Relaxed structures: HfIr3B4

One point defect at a time was put into HfIr3B4: Hf vacancy; Ir vacancy. The perfect cell has 48 atoms. Its lattice was held, and the atoms relaxed.

HfIr3B4 (P-3), relaxed in r2SCAN:
{"group": "P-3", "cell": {"a": 7.581, "c": 3.507}, "sites": [["B", "1a", 0, 0, 0], ["B", "1b", 0, 0, 0.5], ["B", "6g", 0.0507, 0.4483, 0.2497], ["Hf", "2d", "1/3", "2/3", 0.7496], ["Ir", "6g", 0.0763, 0.7437, 0.2503]]}

HfIr3B4 (P-3), relaxed in PBEsol:
{"group": "P-3", "cell": {"a": 7.522, "c": 3.51}, "sites": [["B", "1a", 0, 0, 0], ["B", "1b", 0, 0, 0.5], ["B", "6g", 0.0502, 0.6018, 0.2497], ["Hf", "2d", "1/3", "2/3", 0.7495], ["Ir", "6g", 0.0741, 0.3296, 0.2503]]}

A neutral Hf vacancy in HfIr3B4 (P-3), 48-atom cell, relaxed in r2SCAN:
{"group": "R3", "cell": {"a": 13.131, "c": 10.52}, "sites": [["B", "9b", 0.0005, 0.3336, 0.3333], ["B", "9b", 0.0031, 0.335, 0.4997], ["B", "9b", 0.048, 0.8886, 0.9067], ["B", "9b", 0.0491, 0.8893, 0.593], ["B", "9b", 0.0504, 0.8839, 0.2503], ["B", "9b", 0.1654, 0.7167, 0.0836], ["B", "9b", 0.1677, 0.7187, 0.7503], ["B", "9b", 0.1749, 0.7135, 0.4164], ["Hf", "3a", 0, 0, 0.0777], ["Hf", "3a", 0, 0, 0.4226], ["Hf", "9b", 0.0001, 0.6649, 0.25], ["Ir", "9b", 0.0579, 0.528, 0.0844], ["Ir", "9b", 0.0585, 0.5263, 0.4173], ["Ir", "9b", 0.0609, 0.5308, 0.7477], ["Ir", "9b", 0.1939, 0.4675, 0.5825], ["Ir", "9b", 0.195, 0.4679, 0.2499], ["Ir", "9b", 0.1952, 0.4696, 0.9179]]}

A neutral Hf vacancy in HfIr3B4 (P-3), 48-atom cell, relaxed in PBEsol:
{"group": "R3", "cell": {"a": 13.029, "c": 10.53}, "sites": [["B", "9b", 0.0006, 0.3337, 0.3334], ["B", "9b", 0.0022, 0.3347, 0.4998], ["B", "9b", 0.048, 0.8882, 0.9074], ["B", "9b", 0.049, 0.8886, 0.5921], ["B", "9b", 0.0504, 0.8834, 0.2505], ["B", "9b", 0.1656, 0.7166, 0.0838], ["B", "9b", 0.1679, 0.7186, 0.7501], ["B", "9b", 0.1754, 0.7137, 0.4164], ["Hf", "3a", 0, 0, 0.0786], ["Hf", "3a", 0, 0, 0.4218], ["Hf", "9b", 0.0018, 0.6684, 0.5833], ["Ir", "9b", 0.0583, 0.5269, 0.0845], ["Ir", "9b", 0.0588, 0.5254, 0.4172], ["Ir", "9b", 0.0614, 0.5295, 0.7478], ["Ir", "9b", 0.1928, 0.4661, 0.5827], ["Ir", "9b", 0.1936, 0.4663, 0.2497], ["Ir", "9b", 0.1941, 0.468, 0.9179]]}

A neutral Ir vacancy in HfIr3B4 (P-3), 48-atom cell, relaxed in r2SCAN:
47
Lattice="3.7907 -6.5656 3.5068 3.7907 6.5656 3.5068 -7.5813 0 3.5068" pbc="T T T"
B -0.053 -0.022 1.699
B 2.483 -3.607 2.625
Ir -2.125 -0.512 2.619
Ir 0.701 2.201 2.614
B 1.908 3.951 2.602
Ir 1.538 -1.688 2.659
B -4.326 -0.302 2.812
B 0.002 0.011 3.423
Hf 3.792 -2.145 4.341
Ir 2.232 0.498 4.306
Ir 2.256 -4.888 4.386
B -1.877 -3.936 4.4
B 1.323 -2.951 4.42
Ir -0.659 -2.161 4.396
Hf -3.767 -2.109 4.392
B 4.402 0.325 4.365
B -4.133 0.418 4.375
Ir -1.46 1.68 4.374
B 1.929 2.607 4.355
B -2.442 3.594 4.362
Hf 0.02 4.379 4.411
Ir 3.134 4.368 4.365
B -0.075 0.033 5.271
B -4.336 -0.3 5.94
Ir -3.088 -4.362 6.136
B 2.472 -3.602 6.133
B -1.875 -2.606 6.141
Ir 1.56 -1.65 6.143
B 3.219 -0.325 6.125
Hf -3.778 2.114 6.056
Ir 0.735 2.141 6.14
Hf 3.805 2.174 6.143
B -1.289 2.918 6.145
Ir -2.21 4.861 6.109
Hf -0.007 -4.443 6.213
Ir -2.109 -0.488 6.164
Ir 5.365 -0.501 6.154
B 1.927 3.95 6.153
B 7.493 -0.003 7.021
B 0.019 -0.004 7.077
B -1.907 -3.994 7.887
Ir -0.65 -2.193 7.896
B 4.396 0.314 7.936
Ir -1.512 1.683 7.899
B -2.454 3.608 7.878
Ir 2.239 0.491 7.955
B 0.122 -0.012 8.84

A neutral Ir vacancy in HfIr3B4 (P-3), 48-atom cell, relaxed in PBEsol:
47
Lattice="3.7612 -6.5146 3.5101 3.7612 6.5146 3.5101 -7.5224 0 3.5101" pbc="T T T"
B -0.024 -0.01 1.71
B 2.464 -3.58 2.627
Ir -2.108 -0.489 2.625
Ir 0.698 2.162 2.623
B 1.896 3.915 2.614
Ir 1.512 -1.669 2.663
B -4.305 -0.289 2.815
B -0.002 0.011 3.44
Ir 2.204 0.482 4.32
Ir 2.269 -4.858 4.389
B -1.869 -3.903 4.405
B 1.322 -2.93 4.418
Hf -3.742 -2.091 4.394
Ir -0.659 -2.128 4.397
Hf 3.777 -2.147 4.351
B 4.364 0.317 4.367
B -4.12 0.445 4.382
Ir -1.452 1.658 4.38
B 1.909 2.596 4.364
B -2.426 3.569 4.37
Hf 0.018 4.348 4.415
Ir 3.106 4.359 4.375
B -0.061 0.026 5.275
B -4.313 -0.287 5.951
Ir -3.062 -4.356 6.141
B 2.451 -3.58 6.142
B -1.863 -2.593 6.141
Ir 1.533 -1.637 6.146
B 3.2 -0.321 6.13
Hf -3.75 2.112 6.076
Ir 0.729 2.113 6.146
Hf 3.778 2.159 6.15
B -1.288 2.9 6.149
Ir -2.22 4.834 6.116
Hf -0.003 -4.398 6.203
Ir -2.102 -0.474 6.161
Ir 5.344 -0.482 6.154
B 1.911 3.921 6.157
B 7.474 0.004 7.028
B 0.018 -0.009 7.068
B -1.86 -4.035 7.895
Ir -0.662 -2.164 7.901
B 4.366 0.308 7.936
Ir -1.483 1.663 7.905
B -2.431 3.585 7.889
Ir 2.215 0.473 7.956
B 0.09 -0.013 8.833
